Relaxed structures: MnCuZn6

Biaxial strain was applied to MnCuZn6 in the (001) plane. Positive strain is tensile. The atoms and the rest of the lattice relaxed, so that the only stress is the imposed one.

MnCuZn6 (P4/mmm), spin-polarized, relaxed in r2SCAN:
{"group": "P4/mmm", "cell": {"a": 3.961, "c": 6.894}, "sites": [["Cu", "1b", 0, 0, 0.5], ["Mn", "1a", 0, 0, 0], ["Zn", "1c", 0.5, 0.5, 0], ["Zn", "1d", 0.5, 0.5, 0.5], ["Zn", "4i", 0, 0.5, 0.2573]]}

MnCuZn6 (P4/mmm), spin-polarized, relaxed in PBEsol (doubtful: it relaxed to a cell whose proportions differ from the given one's by over 8%):
{"group": "P4/mmm", "cell": {"a": 3.807, "c": 7.231}, "sites": [["Cu", "1b", 0, 0, 0.5], ["Mn", "1a", 0, 0, 0], ["Zn", "1c", 0.5, 0.5, 0], ["Zn", "1d", 0.5, 0.5, 0.5], ["Zn", "4i", 0, 0.5, 0.2519]]}

MnCuZn6 (P4/mmm), spin-polarized, relaxed in r2SCAN+rVV10:
{"group": "P4/mmm", "cell": {"a": 3.941, "c": 6.859}, "sites": [["Cu", "1b", 0, 0, 0.5], ["Mn", "1a", 0, 0, 0], ["Zn", "1c", 0.5, 0.5, 0], ["Zn", "1d", 0.5, 0.5, 0.5], ["Zn", "4i", 0, 0.5, 0.2571]]}

MnCuZn6 (P4/mmm), spin-polarized, relaxed in HSE06:
{"group": "P4/mmm", "cell": {"a": 4.078, "c": 6.936}, "sites": [["Cu", "1b", 0, 0, 0.5], ["Mn", "1a", 0, 0, 0], ["Zn", "1c", 0.5, 0.5, 0], ["Zn", "1d", 0.5, 0.5, 0.5], ["Zn", "4i", 0, 0.5, 0.261]]}

MnCuZn6 (P4/mmm), -2% biaxial strain in the (001) plane, spin-polarized, relaxed in r2SCAN:
{"group": "P4/mmm", "cell": {"a": 3.881, "c": 7.199}, "sites": [["Cu", "1b", 0, 0, 0.5], ["Mn", "1a", 0, 0, 0], ["Zn", "1c", 0.5, 0.5, 0], ["Zn", "1d", 0.5, 0.5, 0.5], ["Zn", "4i", 0, 0.5, 0.2565]]}

MnCuZn6 (P4/mmm), -2% biaxial strain in the (001) plane, spin-polarized, relaxed in PBEsol:
{"group": "P4/mmm", "cell": {"a": 3.731, "c": 7.456}, "sites": [["Cu", "1b", 0, 0, 0.5], ["Mn", "1a", 0, 0, 0], ["Zn", "1c", 0.5, 0.5, 0], ["Zn", "1d", 0.5, 0.5, 0.5], ["Zn", "4i", 0, 0.5, 0.2519]]}

MnCuZn6 (P4/mmm), -2% biaxial strain in the (001) plane, spin-polarized, relaxed in r2SCAN+rVV10:
{"group": "P4/mmm", "cell": {"a": 3.863, "c": 7.159}, "sites": [["Cu", "1b", 0, 0, 0.5], ["Mn", "1a", 0, 0, 0], ["Zn", "1c", 0.5, 0.5, 0], ["Zn", "1d", 0.5, 0.5, 0.5], ["Zn", "4i", 0, 0.5, 0.2564]]}

MnCuZn6 (P4/mmm), -2% biaxial strain in the (001) plane, spin-polarized, relaxed in HSE06:
{"group": "P4/mmm", "cell": {"a": 3.995, "c": 7.197}, "sites": [["Cu", "1b", 0, 0, 0.5], ["Mn", "1a", 0, 0, 0], ["Zn", "1c", 0.5, 0.5, 0], ["Zn", "1d", 0.5, 0.5, 0.5], ["Zn", "4i", 0, 0.5, 0.2596]]}

MnCuZn6 (P4/mmm), -1% biaxial strain in the (001) plane, spin-polarized, relaxed in r2SCAN:
{"group": "P4/mmm", "cell": {"a": 3.921, "c": 7.021}, "sites": [["Cu", "1b", 0, 0, 0.5], ["Mn", "1a", 0, 0, 0], ["Zn", "1c", 0.5, 0.5, 0], ["Zn", "1d", 0.5, 0.5, 0.5], ["Zn", "4i", 0, 0.5, 0.2569]]}

MnCuZn6 (P4/mmm), -1% biaxial strain in the (001) plane, spin-polarized, relaxed in PBEsol (doubtful: it relaxed to a cell whose proportions differ from the given one's by over 8%):
{"group": "P4/mmm", "cell": {"a": 3.769, "c": 7.34}, "sites": [["Cu", "1b", 0, 0, 0.5], ["Mn", "1a", 0, 0, 0], ["Zn", "1c", 0.5, 0.5, 0], ["Zn", "1d", 0.5, 0.5, 0.5], ["Zn", "4i", 0, 0.5, 0.2518]]}

MnCuZn6 (P4/mmm), -1% biaxial strain in the (001) plane, spin-polarized, relaxed in r2SCAN+rVV10:
{"group": "P4/mmm", "cell": {"a": 3.902, "c": 6.988}, "sites": [["Cu", "1b", 0, 0, 0.5], ["Mn", "1a", 0, 0, 0], ["Zn", "1c", 0.5, 0.5, 0], ["Zn", "1d", 0.5, 0.5, 0.5], ["Zn", "4i", 0, 0.5, 0.2567]]}

MnCuZn6 (P4/mmm), -1% biaxial strain in the (001) plane, spin-polarized, relaxed in HSE06:
{"group": "P4/mmm", "cell": {"a": 4.036, "c": 7.045}, "sites": [["Cu", "1b", 0, 0, 0.5], ["Mn", "1a", 0, 0, 0], ["Zn", "1c", 0.5, 0.5, 0], ["Zn", "1d", 0.5, 0.5, 0.5], ["Zn", "4i", 0, 0.5, 0.2603]]}

MnCuZn6 (P4/mmm), +1% biaxial strain in the (001) plane, spin-polarized, relaxed in r2SCAN:
{"group": "P4/mmm", "cell": {"a": 4.0, "c": 6.793}, "sites": [["Cu", "1b", 0, 0, 0.5], ["Mn", "1a", 0, 0, 0], ["Zn", "1c", 0.5, 0.5, 0], ["Zn", "1d", 0.5, 0.5, 0.5], ["Zn", "4i", 0, 0.5, 0.2573]]}

MnCuZn6 (P4/mmm), +1% biaxial strain in the (001) plane, spin-polarized, relaxed in PBEsol (doubtful: it relaxed to a cell whose proportions differ from the given one's by over 8%):
{"group": "P4/mmm", "cell": {"a": 3.845, "c": 7.093}, "sites": [["Cu", "1b", 0, 0, 0.5], ["Mn", "1a", 0, 0, 0], ["Zn", "1c", 0.5, 0.5, 0], ["Zn", "1d", 0.5, 0.5, 0.5], ["Zn", "4i", 0, 0.5, 0.252]]}

MnCuZn6 (P4/mmm), +1% biaxial strain in the (001) plane, spin-polarized, relaxed in r2SCAN+rVV10:
{"group": "P4/mmm", "cell": {"a": 3.981, "c": 6.759}, "sites": [["Cu", "1b", 0, 0, 0.5], ["Mn", "1a", 0, 0, 0], ["Zn", "1c", 0.5, 0.5, 0], ["Zn", "1d", 0.5, 0.5, 0.5], ["Zn", "4i", 0, 0.5, 0.2572]]}

MnCuZn6 (P4/mmm), +1% biaxial strain in the (001) plane, spin-polarized, relaxed in HSE06:
{"group": "P4/mmm", "cell": {"a": 4.118, "c": 6.831}, "sites": [["Cu", "1b", 0, 0, 0.5], ["Mn", "1a", 0, 0, 0], ["Zn", "1c", 0.5, 0.5, 0], ["Zn", "1d", 0.5, 0.5, 0.5], ["Zn", "4i", 0, 0.5, 0.2607]]}

MnCuZn6 (P4/mmm), +2% biaxial strain in the (001) plane, spin-polarized, relaxed in r2SCAN:
{"group": "P4/mmm", "cell": {"a": 4.04, "c": 6.711}, "sites": [["Cu", "1b", 0, 0, 0.5], ["Mn", "1a", 0, 0, 0], ["Zn", "1c", 0.5, 0.5, 0], ["Zn", "1d", 0.5, 0.5, 0.5], ["Zn", "4i", 0, 0.5, 0.2577]]}

MnCuZn6 (P4/mmm), +2% biaxial strain in the (001) plane, spin-polarized, relaxed in PBEsol:
{"group": "P4/mmm", "cell": {"a": 3.883, "c": 6.94}, "sites": [["Cu", "1b", 0, 0, 0.5], ["Mn", "1a", 0, 0, 0], ["Zn", "1c", 0.5, 0.5, 0], ["Zn", "1d", 0.5, 0.5, 0.5], ["Zn", "4i", 0, 0.5, 0.2521]]}

MnCuZn6 (P4/mmm), +2% biaxial strain in the (001) plane, spin-polarized, relaxed in r2SCAN+rVV10:
{"group": "P4/mmm", "cell": {"a": 4.021, "c": 6.676}, "sites": [["Cu", "1b", 0, 0, 0.5], ["Mn", "1a", 0, 0, 0], ["Zn", "1c", 0.5, 0.5, 0], ["Zn", "1d", 0.5, 0.5, 0.5], ["Zn", "4i", 0, 0.5, 0.2575]]}

MnCuZn6 (P4/mmm), +2% biaxial strain in the (001) plane, spin-polarized, relaxed in HSE06:
{"group": "P4/mmm", "cell": {"a": 4.158, "c": 6.724}, "sites": [["Cu", "1b", 0, 0, 0.5], ["Mn", "1a", 0, 0, 0], ["Zn", "1c", 0.5, 0.5, 0], ["Zn", "1d", 0.5, 0.5, 0.5], ["Zn", "4i", 0, 0.5, 0.2605]]}

MnCuZn6 (P4/mmm), +2% biaxial strain in the (001) plane, other dimensions held, spin-polarized, relaxed in r2SCAN:
{"group": "P4/mmm", "cell": {"a": 4.04, "c": 6.892}, "sites": [["Cu", "1b", 0, 0, 0.5], ["Mn", "1a", 0, 0, 0], ["Zn", "1c", 0.5, 0.5, 0], ["Zn", "1d", 0.5, 0.5, 0.5], ["Zn", "4i", 0, 0.5, 0.2582]]}

MnCuZn6 (P4/mmm), +2% biaxial strain in the (001) plane, other dimensions held, spin-polarized, relaxed in PBEsol (doubtful: it relaxed to a cell whose proportions differ from the given one's by over 8%):
{"group": "P4/mmm", "cell": {"a": 3.883, "c": 7.23}, "sites": [["Cu", "1b", 0, 0, 0.5], ["Mn", "1a", 0, 0, 0], ["Zn", "1c", 0.5, 0.5, 0], ["Zn", "1d", 0.5, 0.5, 0.5], ["Zn", "4i", 0, 0.5, 0.2523]]}

MnCuZn6 (P4/mmm), +2% biaxial strain in the (001) plane, other dimensions held, spin-polarized, relaxed in r2SCAN+rVV10:
{"group": "P4/mmm", "cell": {"a": 4.021, "c": 6.858}, "sites": [["Cu", "1b", 0, 0, 0.5], ["Mn", "1a", 0, 0, 0], ["Zn", "1c", 0.5, 0.5, 0], ["Zn", "1d", 0.5, 0.5, 0.5], ["Zn", "4i", 0, 0.5, 0.2579]]}

MnCuZn6 (P4/mmm), +2% biaxial strain in the (001) plane, other dimensions held, spin-polarized, relaxed in HSE06:
{"group": "P4/mmm", "cell": {"a": 4.158, "c": 6.939}, "sites": [["Cu", "1b", 0, 0, 0.5], ["Mn", "1a", 0, 0, 0], ["Zn", "1c", 0.5, 0.5, 0], ["Zn", "1d", 0.5, 0.5, 0.5], ["Zn", "4i", 0, 0.5, 0.262]]}
